Relaxed structures: FePt3Ni3

In FePt3Ni3, every Pt atom was replaced by Mn, Cu or Ir. Each began in the structure of FePt3Ni3, and the atoms and the lattice relaxed within its symmetry.

FePt3Ni3 (R3m), spin-polarized, relaxed in PBEsol (VASP):
{"group": "R3m", "cell": {"a": 2.655, "c": 44.214}, "sites": [["Fe", "3a", 0, 0, 0.5707], ["Ni", "3a", 0, 0, 0.0015], ["Ni", "3a", 0, 0, 0.7103], ["Ni", "3a", 0, 0, 0.8611], ["Pt", "3a", 0, 0, 0.146], ["Pt", "3a", 0, 0, 0.2861], ["Pt", "3a", 0, 0, 0.4244]]}

FeMn3Ni3 (R3m), held on the lattice of FePt3Ni3, spin-polarized, relaxed in PBEsol (VASP):
{"group": "R3m", "cell": {"a": 2.655, "c": 44.214}, "sites": [["Fe", "3a", 0, 0, 0.4292], ["Mn", "3a", 0, 0, 0.5723], ["Mn", "3a", 0, 0, 0.7133], ["Mn", "3a", 0, 0, 0.8571], ["Ni", "3a", 0, 0, 0.1429], ["Ni", "3a", 0, 0, 0.2852], ["Ni", "3a", 0, 0, 0]]}
